Relaxed structures from a DFT study of B on O's site in Al2O3 (R-3c)

They can include metastable forms and reference structures, such as a clean host or a free molecule. Learned potentials proposed many of the starting structures, and made any amorphous part.

A periodic cell (Al76BO113, charge +4, atomic moments summing to 0.3 μB), relaxed in r2SCAN:
190
Lattice="7.1392 9.6176 4.3319 11.8987 -1.3739 -4.3319 -4.7595 10.9915 -4.3319" pbc="T T T"
O 5.52 9.711 -7.572
O 8.086 10.978 -7.548
O 8.319 8.271 -7.218
Al 7.099 9.69 -6.707
B 9.504 7.666 -6.451
Al 9.583 11.104 -6.336
Al 7.045 6.831 -6.229
Al 4.753 10.997 -6.246
O 10.668 8.245 -5.676
O 8.787 4.232 -5.41
O 6.22 5.482 -5.403
O 10.933 5.486 -5.426
O 4.061 6.764 -5.438
O 8.782 6.863 -5.446
O 1.701 8.353 -5.429
O 6.479 8.383 -5.402
O 3.859 9.62 -5.408
O 11.149 10.832 -5.407
O 1.653 10.867 -5.397
O 6.464 10.855 -5.385
O 4.04 12.465 -5.4
O 8.799 12.473 -5.419
O 6.225 13.73 -5.403
O 10.971 13.736 -5.429
O 8.797 15.006 -5.415
Al 0.092 8.231 -4.676
Al 11.911 4.098 -4.565
Al 4.738 8.238 -4.56
Al 2.386 12.369 -4.574
Al 7.16 12.38 -4.559
Al 11.889 12.396 -4.57
Al 9.533 16.493 -4.584
Al 7.13 4.103 -4.548
Al -2.338 9.728 -4.314
Al 9.5 8.262 -4.249
Al 11.899 1.377 -4.09
Al 4.754 5.492 -4.083
Al 2.386 9.624 -4.088
Al 4.769 13.729 -4.077
Al 9.526 13.746 -4.091
Al 11.908 17.868 -4.104
Al 9.557 5.427 -4.028
Al 7.041 9.638 -3.979
Al 11.953 9.732 -3.998
O 3.101 5.392 -3.262
O 7.887 5.415 -3.276
O 12.612 5.382 -3.259
O 0.677 6.992 -3.271
O 5.485 6.991 -3.259
O 12.749 8.245 -3.294
O 7.89 11.078 -3.259
O -1.609 11.154 -3.327
O 0.924 12.385 -3.257
O 10.452 12.368 -3.256
O -1.639 13.662 -3.273
O 10.267 15.23 -3.26
O 12.907 16.533 -3.251
O 10.269 17.748 -3.258
O 8.081 -0.007 -3.245
O 10.264 1.241 -3.225
O 7.884 2.864 -3.243
O 12.633 2.856 -3.249
O 5.695 4.131 -3.246
O 10.457 4.09 -3.235
O 10.231 6.963 -3.213
O 3.274 8.238 -3.249
O 8.036 8.28 -3.198
O 0.644 9.467 -3.246
O 5.433 9.505 -3.225
O 10.281 9.522 -3.233
O 3.076 11.093 -3.222
O 12.655 11.159 -3.23
O 5.687 12.345 -3.242
O 3.115 13.615 -3.244
O 7.879 13.616 -3.25
O 12.633 13.647 -3.25
O 5.491 15.222 -3.237
O 14.996 15.252 -3.241
O 8.071 16.488 -3.244
O -1.688 8.256 -3.134
Al 0.006 11.038 -2.477
Al 9.526 2.729 -2.384
Al 4.765 2.756 -2.421
Al 14.275 2.784 -2.415
Al -2.426 6.651 -2.433
Al 2.385 6.855 -2.414
Al 7.11 6.852 -2.379
Al 11.911 6.858 -2.384
Al 4.731 11.003 -2.38
Al 9.524 11.022 -2.382
Al 14.29 10.998 -2.377
Al 2.376 15.091 -2.424
Al 7.148 15.104 -2.422
Al 11.893 15.104 -2.408
Al 9.541 19.233 -2.417
Al 0.039 8.149 -1.954
Al -0.015 16.476 -1.954
Al 4.787 0.015 -1.946
Al 2.381 4.127 -1.938
Al 7.146 4.111 -1.911
Al 11.902 4.114 -1.91
Al 4.736 8.245 -1.904
Al 14.292 8.246 -1.911
Al 16.669 12.295 -1.916
Al 2.36 12.357 -1.926
Al 7.128 12.364 -1.913
Al 11.907 12.382 -1.905
Al 4.753 16.476 -1.927
Al 9.542 16.475 -1.948
Al 9.518 8.235 -1.747
O 4.045 1.494 -1.106
O 6.225 2.745 -1.087
O 1.453 2.76 -1.084
O -0.733 4.002 -1.079
O 4.031 4.018 -1.098
O 8.795 4.005 -1.079
O 1.637 5.618 -1.101
O 6.411 5.605 -1.087
O 11.173 5.607 -1.078
O 15.959 5.606 -1.081
O 3.818 6.874 -1.082
O 8.587 6.854 -1.057
O 13.361 6.874 -1.09
O 1.614 8.135 -1.084
O 6.4 8.13 -1.083
O 11.182 8.132 -1.059
O 15.953 8.126 -1.084
O 4.001 9.726 -1.068
O 8.789 9.739 -1.062
O 13.552 9.725 -1.087
O 1.341 10.931 -1.093
O 6.202 10.985 -1.083
O 10.981 10.995 -1.087
O 15.739 10.975 -1.068
O 3.999 12.24 -1.072
O 8.786 12.254 -1.087
O 13.558 12.254 -1.071
O 1.638 13.825 -1.078
O 6.405 13.852 -1.092
O 11.171 13.861 -1.082
O 3.829 15.114 -1.062
O 8.595 15.123 -1.089
O 1.626 16.32 -1.102
O 6.388 16.4 -1.054
O 4.012 18.004 -1.065
O 6.237 19.209 -1.106
Al 2.34 17.752 -0.351
Al 2.404 1.426 -0.294
Al 4.753 5.498 -0.254
Al 4.754 13.713 -0.251
Al 9.525 5.472 -0.23
Al 2.355 9.606 -0.231
Al 7.119 9.622 -0.237
Al 11.916 9.631 -0.237
Al 16.67 9.613 -0.236
Al 9.517 13.74 -0.248
Al 4.779 2.772 0.21
Al 2.369 6.866 0.244
Al 2.371 15.072 0.236
Al 7.146 15.083 0.214
Al 7.127 6.857 0.251
Al 11.916 6.865 0.252
Al 4.739 10.972 0.254
Al 9.517 11.006 0.251
Al 14.29 10.99 0.257
O 5.49 4.237 1.069
O 3.3 5.507 1.075
O 8.061 5.495 1.104
O 5.486 6.76 1.089
O 10.249 6.751 1.083
O 3.079 8.359 1.088
O 7.859 8.353 1.071
O 12.641 8.354 1.091
O 5.673 9.606 1.096
O 10.451 9.622 1.073
O 3.071 10.878 1.081
O 7.862 10.878 1.082
O 12.641 10.88 1.082
O 5.48 12.45 1.087
O 10.25 12.484 1.077
O 3.312 13.742 1.103
O 8.061 13.736 1.077
O 5.507 14.943 1.064
Al 9.515 8.246 1.821
Al 4.742 8.237 1.914
Al 7.143 12.362 1.918
Al 7.127 9.627 2.392
O 8.796 9.541 3.213
O 6.281 8.241 3.298
O 6.423 11.098 3.267

A periodic cell (Al32BO47, charge +3), relaxed in r2SCAN:
80
Lattice="-4.7595 -8.2436 0 -9.5189 0 0 -4.7595 -2.7479 -8.6638" pbc="T T T"
Al -14.274 -8.247 -8.407
Al -9.503 -8.169 -8.387
Al -11.837 -4.184 -8.387
Al -7.215 -4.15 -8.382
Al -4.762 -2.756 -8.346
O -13.36 -9.627 -7.58
O -8.609 -9.612 -7.642
O -15.934 -8.354 -7.586
O -11.146 -8.386 -7.579
O -13.538 -6.759 -7.581
O -8.764 -6.735 -7.563
O -10.961 -5.537 -7.564
O -6.2 -5.467 -7.581
O -13.521 -4.23 -7.638
O -8.827 -4.23 -7.56
O -6.417 -2.656 -7.639
O -11.218 -2.65 -7.562
Al -11.891 -6.903 -6.732
Al -7.113 -6.857 -6.734
Al -9.542 -2.738 -6.73
Al -11.864 -9.67 -6.29
Al -16.721 -9.615 -6.307
Al -14.249 -5.455 -6.292
Al -9.518 -5.501 -6.217
B -4.615 -2.729 -5.594
O -15.057 -9.751 -5.436
O -10.161 -9.817 -5.38
O -12.596 -8.161 -5.436
O -7.878 -8.152 -5.419
O -10.433 -6.896 -5.399
O -15.189 -6.836 -5.439
O -12.63 -5.587 -5.419
O -7.844 -5.595 -5.404
O -10.282 -4.007 -5.401
O -5.399 -3.903 -5.409
O -8.047 -2.755 -5.421
Al -14.281 -8.25 -4.708
Al -7.155 -4.107 -4.552
Al -9.486 -8.226 -4.541
Al -11.887 -4.18 -4.516
Al -11.878 -6.892 -4.096
Al -7.13 -6.853 -4.099
Al -9.533 -2.759 -4.101
Al -4.751 -2.752 -3.462
O -6.219 -8.246 -3.281
O -13.542 -6.978 -3.283
O -8.786 -1.271 -3.286
O -10.981 -8.275 -3.226
O -8.778 -6.983 -3.241
O -11.165 -5.402 -3.229
O -6.376 -5.379 -3.237
O -3.799 -4.169 -3.183
O -8.598 -4.121 -3.246
O -6.454 -2.866 -3.193
O -11.198 -2.84 -3.248
O -4.002 -1.22 -3.181
Al -9.509 -5.501 -2.417
Al -4.738 -5.541 -2.377
Al -7.179 -1.378 -2.379
Al -2.354 -1.337 -2.376
Al -14.273 -8.246 -2.173
Al -9.518 -8.216 -1.89
Al -11.869 -4.141 -1.884
Al -7.16 -4.143 -1.899
O -7.862 -8.368 -1.073
O -10.245 -6.758 -1.074
O -12.826 -5.5 -1.074
O -8.06 -5.502 -1.081
O -10.239 -4.239 -1.081
O -5.475 -4.249 -1.082
O -7.86 -2.636 -1.078
O -3.102 -2.629 -1.079
O -5.691 -1.379 -1.077
O -12.749 -8.328 -1.022
O -5.452 -6.889 -1.018
O -10.347 -1.285 -1.017
Al -11.861 -6.829 -0.253
Al -7.2 -6.865 -0.242
Al -9.492 -2.81 -0.244
Al -4.756 -2.752 -0.187

A periodic cell (Al32BO47, charge +3), relaxed in r2SCAN:
80
Lattice="-4.7595 -8.2436 0 -9.5189 0 0 -4.7595 -2.7479 -8.6638" pbc="T T T"
Al -14.294 -8.237 -8.439
Al -9.566 -8.243 -8.441
Al -11.915 -4.131 -8.424
Al -7.175 -4.144 -8.416
O -15.969 -8.313 -7.651
O -8.653 -9.662 -7.598
O -11.2 -8.376 -7.577
O -13.577 -6.75 -7.607
O -8.807 -6.771 -7.605
O -10.996 -5.5 -7.581
O -6.219 -5.471 -7.584
O -8.812 -4.271 -7.598
O -11.203 -2.615 -7.575
O -6.512 -2.64 -7.595
O -13.432 -9.614 -7.546
O -13.544 -4.196 -7.547
Al -4.913 -2.763 -6.856
Al -11.923 -6.886 -6.769
Al -7.154 -6.826 -6.761
Al -9.529 -2.814 -6.816
Al -16.741 -9.482 -6.495
Al -11.93 -9.609 -6.263
Al -14.286 -5.514 -6.287
Al -9.533 -5.537 -6.279
O -7.888 -8.125 -5.461
O -10.174 -9.788 -5.433
O -12.66 -8.162 -5.408
O -15.213 -6.876 -5.432
O -10.464 -6.887 -5.416
O -12.654 -5.664 -5.445
O -7.871 -5.602 -5.437
O -10.256 -4.005 -5.401
O -5.395 -3.972 -5.417
O -8.076 -2.757 -5.425
O -15.188 -9.722 -5.325
B -11.504 -2.198 -4.686
Al -9.51 -8.248 -4.593
Al -11.887 -4.354 -4.573
Al -7.094 -4.162 -4.591
Al -14.281 -8.174 -4.521
Al -11.891 -6.947 -4.094
Al -7.157 -6.862 -4.103
Al -9.303 -2.795 -4.052
Al -4.845 -2.738 -4.004
O -11.119 -2.662 -3.415
O -10.966 -8.284 -3.261
O -8.8 -6.998 -3.266
O -6.397 -5.381 -3.282
O -3.785 -4.088 -3.3
O -6.46 -2.865 -3.25
O -8.793 -1.256 -3.262
O -3.997 -1.288 -3.28
O -6.237 -8.223 -3.242
O -13.544 -6.977 -3.247
O -11.181 -5.385 -3.244
O -8.577 -4.172 -3.239
Al -9.517 -5.52 -2.409
Al -4.784 -5.508 -2.421
Al -7.153 -1.375 -2.385
Al -2.421 -1.272 -2.304
Al -14.294 -8.235 -1.909
Al -9.554 -8.237 -1.934
Al -11.956 -4.177 -1.86
Al -7.158 -4.134 -1.91
O -12.644 -8.367 -1.095
O -7.921 -8.35 -1.067
O -10.268 -6.751 -1.109
O -5.522 -6.763 -1.083
O -12.868 -5.524 -1.099
O -8.089 -5.502 -1.079
O -10.28 -4.202 -1.145
O -5.497 -4.237 -1.112
O -7.89 -2.635 -1.086
O -3.109 -2.642 -1.12
O -10.466 -1.362 -1.084
O -5.693 -1.375 -1.09
Al -11.911 -6.887 -0.343
Al -7.178 -6.864 -0.251
Al -9.537 -2.751 -0.265
Al -4.786 -2.759 -0.258

A periodic cell (Al32BO47, charge +5), relaxed in HSE06:
80
Lattice="-4.7595 -8.2436 0 -9.5189 0 0 -4.7595 -2.7479 -8.6638" pbc="T T T"
Al -11.844 -3.989 -8.625
Al -14.243 -8.234 -8.457
Al -9.513 -8.257 -8.435
Al -7.146 -4.103 -8.44
O -15.914 -8.241 -7.665
O -11.116 -2.531 -7.673
O -13.331 -9.585 -7.593
O -11.138 -8.422 -7.592
O -13.552 -6.694 -7.573
O -8.825 -6.729 -7.615
O -6.135 -5.408 -7.579
O -8.873 -4.263 -7.576
O -6.441 -2.654 -7.583
O -8.559 -9.634 -7.53
O -11.2 -5.458 -7.458
O -13.059 -4.026 -7.151
Al -11.935 -7.077 -6.776
Al -7.141 -6.799 -6.765
Al -9.509 -2.694 -6.832
Al -4.858 -2.678 -6.787
Al -16.515 -9.404 -6.442
B -11.912 -4.694 -6.442
Al -11.927 -9.676 -6.257
Al -9.489 -5.585 -6.296
Al -14.358 -5.521 -6.217
O -10.809 -4.07 -5.667
O -7.845 -8.136 -5.463
O -15.04 -9.765 -5.435
O -10.179 -9.793 -5.409
O -12.63 -8.151 -5.422
O -15.222 -6.869 -5.421
O -10.472 -6.888 -5.439
O -7.883 -5.605 -5.449
O -12.622 -5.51 -5.443
O -5.409 -3.959 -5.406
O -8.166 -2.806 -5.437
Al -9.468 -8.263 -4.603
Al -14.299 -8.223 -4.575
Al -7.196 -4.15 -4.571
Al -11.85 -4.254 -4.201
Al -7.132 -6.88 -4.083
Al -11.854 -6.987 -4.048
Al -4.927 -2.746 -3.951
Al -9.485 -2.645 -4.029
O -10.928 -8.312 -3.27
O -6.204 -8.248 -3.258
O -8.778 -7.017 -3.28
O -13.537 -6.945 -3.301
O -6.431 -5.359 -3.271
O -8.682 -4.133 -3.316
O -3.849 -4.075 -3.254
O -11.151 -2.88 -3.265
O -3.985 -1.328 -3.317
O -8.787 -1.205 -3.262
O -11.176 -5.488 -3.179
O -6.528 -2.869 -3.243
Al -7.167 -1.355 -2.458
Al -9.484 -5.537 -2.422
Al -4.791 -5.509 -2.421
Al -2.365 -1.364 -2.426
Al -14.293 -8.22 -1.938
Al -9.493 -8.241 -1.947
Al -7.152 -4.109 -1.906
Al -11.893 -4.135 -1.761
O -7.858 -8.377 -1.097
O -12.618 -8.312 -1.129
O -10.21 -6.76 -1.111
O -5.479 -6.749 -1.093
O -12.851 -5.488 -1.077
O -8.054 -5.475 -1.093
O -10.235 -4.262 -1.104
O -5.503 -4.201 -1.076
O -7.893 -2.58 -1.06
O -3.054 -2.624 -1.071
O -5.66 -1.4 -1.115
O -10.386 -1.361 -1.05
Al -7.136 -6.869 -0.288
Al -11.862 -6.83 -0.339
Al -9.549 -2.821 -0.339
Al -4.689 -2.746 -0.328

A periodic cell (Al32BO47, charge +4, net moment 1 μB), relaxed in HSE06:
80
Lattice="-4.7595 -8.2436 0 -9.5189 0 0 -4.7595 -2.7479 -8.6638" pbc="T T T"
Al -11.853 -4.007 -8.648
Al -14.264 -8.256 -8.443
Al -9.513 -8.259 -8.436
Al -7.127 -4.102 -8.423
O -11.129 -2.575 -7.671
O -13.329 -9.607 -7.592
O -8.577 -9.631 -7.555
O -11.143 -8.424 -7.599
O -15.924 -8.313 -7.609
O -13.561 -6.72 -7.578
O -8.822 -6.735 -7.608
O -6.144 -5.44 -7.586
O -8.857 -4.268 -7.584
O -6.404 -2.659 -7.564
O -11.197 -5.479 -7.486
O -13.091 -4.099 -7.228
Al -11.938 -7.08 -6.781
Al -7.139 -6.848 -6.758
Al -9.524 -2.711 -6.823
Al -4.797 -2.686 -6.724
B -11.906 -4.702 -6.468
Al -11.921 -9.686 -6.255
Al -16.597 -9.524 -6.339
Al -9.485 -5.576 -6.288
Al -14.364 -5.525 -6.235
O -10.748 -4.113 -5.696
O -12.626 -5.504 -5.461
O -15.017 -9.774 -5.424
O -10.224 -9.767 -5.401
O -12.631 -8.144 -5.428
O -7.86 -8.127 -5.445
O -15.221 -6.873 -5.419
O -10.474 -6.886 -5.448
O -7.88 -5.609 -5.444
O -5.435 -3.982 -5.411
O -8.161 -2.814 -5.434
Al -9.49 -8.252 -4.593
Al -14.292 -8.223 -4.582
Al -7.172 -4.147 -4.576
Al -11.92 -4.094 -4.279
Al -11.855 -6.915 -4.059
Al -7.139 -6.872 -4.079
Al -4.855 -2.733 -4.004
Al -9.478 -2.643 -4.025
O -10.941 -8.265 -3.272
O -6.2 -8.24 -3.255
O -8.787 -6.992 -3.273
O -13.535 -6.935 -3.305
O -6.426 -5.359 -3.262
O -8.661 -4.116 -3.304
O -6.484 -2.866 -3.261
O -4.006 -1.284 -3.274
O -8.775 -1.199 -3.266
O -11.192 -5.392 -3.231
O -3.859 -4.072 -3.202
O -11.131 -2.846 -3.235
Al -7.141 -1.351 -2.485
Al -9.507 -5.512 -2.428
Al -4.785 -5.504 -2.413
Al -2.366 -1.35 -2.413
Al -14.281 -8.218 -1.936
Al -9.494 -8.23 -1.943
Al -7.15 -4.113 -1.915
Al -11.898 -4.143 -1.804
O -7.853 -8.37 -1.085
O -12.613 -8.312 -1.137
O -10.229 -6.751 -1.113
O -5.48 -6.746 -1.098
O -12.841 -5.491 -1.068
O -8.063 -5.477 -1.089
O -10.247 -4.27 -1.093
O -5.507 -4.204 -1.065
O -7.892 -2.59 -1.087
O -3.045 -2.622 -1.071
O -5.659 -1.4 -1.124
O -10.378 -1.359 -1.042
Al -7.133 -6.868 -0.281
Al -11.874 -6.836 -0.29
Al -9.542 -2.827 -0.335
Al -4.681 -2.746 -0.33

A periodic cell (Al32BO47, charge +3), relaxed in HSE06:
80
Lattice="-4.7595 -8.2436 0 -9.5189 0 0 -4.7595 -2.7479 -8.6638" pbc="T T T"
Al -11.831 -4.234 -8.628
Al -14.276 -8.256 -8.4
Al -9.556 -8.213 -8.416
Al -7.155 -4.104 -8.433
O -13.387 -9.619 -7.554
O -11.19 -8.356 -7.559
O -15.943 -8.35 -7.582
O -13.56 -6.673 -7.582
O -8.774 -6.743 -7.582
O -10.976 -5.502 -7.604
O -6.132 -5.411 -7.563
O -8.796 -4.227 -7.577
O -6.467 -2.614 -7.587
O -8.581 -9.6 -7.537
O -11.24 -2.817 -7.439
O -13.235 -3.998 -7.314
Al -11.896 -6.854 -6.738
Al -7.128 -6.781 -6.74
Al -9.449 -2.77 -6.671
Al -4.934 -2.612 -6.736
B -12.266 -3.301 -6.557
Al -9.517 -5.511 -6.257
Al -11.952 -9.564 -6.24
Al -16.596 -9.395 -6.224
Al -14.277 -5.511 -6.174
O -15.015 -9.726 -5.411
O -10.216 -9.732 -5.39
O -12.648 -8.105 -5.403
O -7.885 -8.079 -5.385
O -15.216 -6.867 -5.407
O -10.452 -6.863 -5.412
O -12.616 -5.595 -5.385
O -7.857 -5.588 -5.424
O -10.237 -4.033 -5.388
O -5.424 -3.94 -5.407
O -8.058 -2.729 -5.389
Al -9.527 -8.213 -4.557
Al -7.163 -4.124 -4.565
Al -14.288 -8.229 -4.543
Al -11.835 -4.192 -4.454
Al -11.91 -6.887 -4.079
Al -7.149 -6.856 -4.059
Al -9.521 -2.742 -4.053
Al -4.866 -2.749 -3.971
O -10.972 -8.251 -3.256
O -6.419 -5.362 -3.253
O -3.839 -4.091 -3.274
O -11.183 -2.864 -3.253
O -4.018 -1.291 -3.295
O -6.224 -8.238 -3.236
O -13.557 -6.978 -3.229
O -8.803 -6.987 -3.226
O -11.192 -5.408 -3.206
O -8.618 -4.129 -3.23
O -6.475 -2.861 -3.229
O -8.814 -1.248 -3.244
Al -7.173 -1.345 -2.477
Al -9.531 -5.512 -2.4
Al -4.782 -5.498 -2.406
Al -2.388 -1.366 -2.415
Al -14.297 -8.233 -1.909
Al -9.521 -8.238 -1.915
Al -11.929 -4.117 -1.897
Al -7.164 -4.137 -1.912
O -12.618 -8.367 -1.066
O -7.871 -8.365 -1.09
O -5.495 -6.753 -1.058
O -12.865 -5.47 -1.084
O -8.095 -5.496 -1.062
O -10.293 -4.292 -1.078
O -5.501 -4.225 -1.086
O -7.93 -2.64 -1.081
O -3.089 -2.629 -1.072
O -5.666 -1.404 -1.125
O -10.278 -6.803 -1.023
O -10.414 -1.372 -1.039
Al -7.159 -6.865 -0.253
Al -11.962 -6.818 -0.315
Al -9.596 -2.846 -0.326
Al -4.729 -2.761 -0.24

A periodic cell (Al32BO47, charge +2, net moment 1 μB), relaxed in HSE06:
80
Lattice="-4.7595 -8.2436 0 -9.5189 0 0 -4.7595 -2.7479 -8.6638" pbc="T T T"
Al -11.851 -4.2 -8.542
Al -14.281 -8.264 -8.401
Al -9.567 -8.187 -8.444
Al -7.146 -4.1 -8.434
O -13.391 -9.633 -7.559
O -8.615 -9.534 -7.634
O -15.944 -8.353 -7.582
O -11.198 -8.349 -7.573
O -13.562 -6.698 -7.588
O -8.767 -6.732 -7.59
O -10.97 -5.502 -7.582
O -6.142 -5.422 -7.572
O -8.785 -4.225 -7.58
O -6.444 -2.61 -7.589
O -11.271 -2.794 -7.386
O -13.305 -4.022 -7.298
Al -4.871 -2.57 -6.761
Al -11.901 -6.862 -6.728
Al -7.118 -6.801 -6.744
Al -9.474 -2.781 -6.661
B -12.346 -3.289 -6.399
Al -9.502 -5.521 -6.252
Al -11.94 -9.588 -6.249
Al -16.643 -9.446 -6.247
Al -14.267 -5.49 -6.189
O -15.024 -9.734 -5.409
O -10.222 -9.722 -5.402
O -12.641 -8.145 -5.402
O -7.881 -8.086 -5.398
O -15.206 -6.869 -5.413
O -10.44 -6.881 -5.411
O -12.632 -5.683 -5.371
O -7.839 -5.6 -5.423
O -5.443 -3.946 -5.399
O -8.043 -2.729 -5.388
O -10.133 -4.059 -5.346
Al -14.289 -8.246 -4.557
Al -9.518 -8.225 -4.557
Al -7.151 -4.122 -4.565
Al -11.813 -4.217 -4.536
Al -11.913 -6.905 -4.08
Al -7.14 -6.86 -4.07
Al -9.513 -2.753 -4.053
Al -4.849 -2.76 -4.008
O -6.414 -5.366 -3.253
O -3.834 -4.102 -3.292
O -11.176 -2.871 -3.255
O -4.021 -1.297 -3.294
O -10.97 -8.258 -3.244
O -6.224 -8.246 -3.243
O -13.558 -6.998 -3.227
O -8.798 -6.988 -3.227
O -11.179 -5.415 -3.23
O -8.596 -4.125 -3.212
O -6.455 -2.855 -3.218
O -8.809 -1.258 -3.233
Al -9.528 -5.509 -2.402
Al -4.77 -5.497 -2.426
Al -7.167 -1.354 -2.44
Al -2.387 -1.374 -2.421
Al -14.297 -8.234 -1.911
Al -9.524 -8.24 -1.911
Al -11.925 -4.113 -1.941
Al -7.161 -4.131 -1.908
O -12.624 -8.363 -1.055
O -7.87 -8.362 -1.093
O -5.508 -6.742 -1.087
O -12.86 -5.458 -1.12
O -8.094 -5.501 -1.064
O -10.291 -4.287 -1.089
O -5.5 -4.212 -1.089
O -7.914 -2.63 -1.055
O -3.091 -2.628 -1.085
O -5.679 -1.384 -1.09
O -10.282 -6.8 -1.027
O -10.414 -1.377 -1.041
Al -7.154 -6.867 -0.251
Al -11.977 -6.806 -0.308
Al -9.586 -2.847 -0.314
Al -4.731 -2.743 -0.234

A periodic cell (Al32BO47, charge +1), relaxed in HSE06:
80
Lattice="-4.7595 -8.2436 0 -9.5189 0 0 -4.7595 -2.7479 -8.6638" pbc="T T T"
Al -9.576 -8.157 -8.475
Al -11.869 -4.169 -8.465
Al -14.284 -8.267 -8.402
Al -7.134 -4.096 -8.429
O -8.636 -9.478 -7.713
O -13.391 -9.64 -7.565
O -15.945 -8.35 -7.584
O -11.2 -8.343 -7.587
O -13.566 -6.714 -7.595
O -8.763 -6.723 -7.596
O -10.966 -5.502 -7.562
O -6.15 -5.434 -7.576
O -8.777 -4.216 -7.584
O -6.424 -2.601 -7.593
O -11.278 -2.761 -7.372
O -13.358 -4.055 -7.295
Al -4.809 -2.51 -6.787
Al -11.909 -6.876 -6.723
Al -7.11 -6.812 -6.743
Al -9.502 -2.782 -6.656
Al -11.936 -9.608 -6.254
Al -16.698 -9.477 -6.269
Al -9.486 -5.528 -6.252
Al -14.257 -5.467 -6.192
B -12.446 -3.248 -6.239
O -15.039 -9.743 -5.404
O -10.245 -9.71 -5.409
O -12.642 -8.182 -5.4
O -7.886 -8.08 -5.407
O -15.199 -6.871 -5.415
O -10.433 -6.891 -5.414
O -12.643 -5.764 -5.364
O -7.825 -5.605 -5.422
O -5.458 -3.956 -5.38
O -8.037 -2.731 -5.387
O -10.067 -4.081 -5.33
Al -14.292 -8.262 -4.567
Al -9.52 -8.235 -4.56
Al -11.796 -4.251 -4.61
Al -7.143 -4.118 -4.563
Al -11.916 -6.926 -4.08
Al -7.136 -6.861 -4.079
Al -9.512 -2.76 -4.053
Al -4.819 -2.774 -4.044
O -3.839 -4.115 -3.282
O -4.019 -1.296 -3.297
O -10.969 -8.262 -3.23
O -6.226 -8.251 -3.247
O -13.559 -7.01 -3.227
O -8.795 -6.991 -3.23
O -11.171 -5.423 -3.25
O -6.414 -5.37 -3.249
O -8.583 -4.122 -3.2
O -11.158 -2.872 -3.238
O -6.436 -2.849 -3.213
O -8.803 -1.267 -3.223
Al -9.529 -5.507 -2.404
Al -4.763 -5.496 -2.438
Al -7.161 -1.362 -2.409
Al -2.383 -1.383 -2.424
Al -11.921 -4.103 -1.976
Al -14.294 -8.232 -1.915
Al -9.525 -8.24 -1.907
Al -7.157 -4.122 -1.907
O -7.866 -8.359 -1.094
O -5.521 -6.734 -1.111
O -8.093 -5.499 -1.068
O -12.85 -5.445 -1.148
O -10.287 -4.281 -1.094
O -5.503 -4.194 -1.085
O -3.094 -2.622 -1.091
O -5.686 -1.367 -1.064
O -12.63 -8.358 -1.049
O -10.282 -6.792 -1.034
O -7.903 -2.622 -1.034
O -10.413 -1.369 -1.039
Al -7.153 -6.861 -0.252
Al -11.983 -6.795 -0.307
Al -9.581 -2.84 -0.301
Al -4.732 -2.723 -0.229

A periodic cell (Al32BO47, net moment 1 μB), relaxed in HSE06:
80
Lattice="-4.7595 -8.2436 0 -9.5189 0 0 -4.7595 -2.7479 -8.6638" pbc="T T T"
Al -14.266 -8.227 -8.429
Al -9.536 -8.196 -8.445
Al -11.896 -4.102 -8.412
Al -7.145 -4.11 -8.431
O -8.611 -9.547 -7.692
O -13.359 -9.608 -7.592
O -15.917 -8.287 -7.617
O -11.181 -8.342 -7.596
O -13.546 -6.725 -7.58
O -8.789 -6.725 -7.589
O -10.979 -5.476 -7.567
O -6.199 -5.459 -7.583
O -8.791 -4.218 -7.586
O -11.138 -2.602 -7.645
O -6.435 -2.615 -7.606
O -13.513 -4.158 -7.495
Al -4.796 -2.605 -6.795
Al -11.898 -6.868 -6.734
Al -7.132 -6.805 -6.742
Al -9.527 -2.746 -6.737
Al -16.601 -9.466 -6.387
Al -11.931 -9.614 -6.265
Al -9.519 -5.499 -6.253
Al -14.262 -5.456 -6.228
O -14.97 -9.707 -5.444
O -10.284 -9.72 -5.446
O -12.63 -8.146 -5.415
O -7.863 -8.073 -5.449
O -15.194 -6.854 -5.415
O -10.434 -6.888 -5.418
O -12.622 -5.67 -5.383
O -7.87 -5.598 -5.418
O -10.213 -4.037 -5.388
O -5.527 -4.025 -5.386
B -12.658 -2.748 -5.417
O -8.067 -2.749 -5.416
Al -9.503 -8.285 -4.604
Al -14.279 -8.242 -4.58
Al -7.172 -4.128 -4.568
Al -11.842 -4.274 -4.445
Al -11.891 -6.937 -4.091
Al -7.139 -6.874 -4.098
Al -9.527 -2.752 -4.095
Al -4.797 -2.893 -4.038
O -10.958 -8.283 -3.25
O -6.22 -8.265 -3.266
O -8.786 -7.015 -3.252
O -3.995 -1.339 -3.338
O -13.547 -7.015 -3.243
O -11.159 -5.453 -3.215
O -6.423 -5.397 -3.237
O -8.6 -4.133 -3.24
O -11.135 -2.896 -3.186
O -6.434 -2.882 -3.227
O -8.792 -1.278 -3.247
O -3.851 -4.194 -3.142
Al -9.507 -5.515 -2.404
Al -4.777 -5.545 -2.388
Al -7.145 -1.388 -2.401
Al -2.377 -1.396 -2.42
Al -14.283 -8.262 -1.935
Al -9.526 -8.245 -1.934
Al -11.91 -4.126 -1.872
Al -7.147 -4.125 -1.913
O -12.628 -8.368 -1.098
O -7.874 -8.365 -1.11
O -10.244 -6.758 -1.096
O -5.508 -6.767 -1.109
O -12.824 -5.497 -1.084
O -8.069 -5.497 -1.084
O -10.243 -4.238 -1.072
O -5.507 -4.228 -1.06
O -7.875 -2.631 -1.058
O -3.11 -2.628 -1.071
O -10.436 -1.367 -1.068
O -5.675 -1.382 -1.101
Al -11.911 -6.868 -0.297
Al -7.147 -6.868 -0.256
Al -9.526 -2.748 -0.235
Al -4.764 -2.731 -0.234
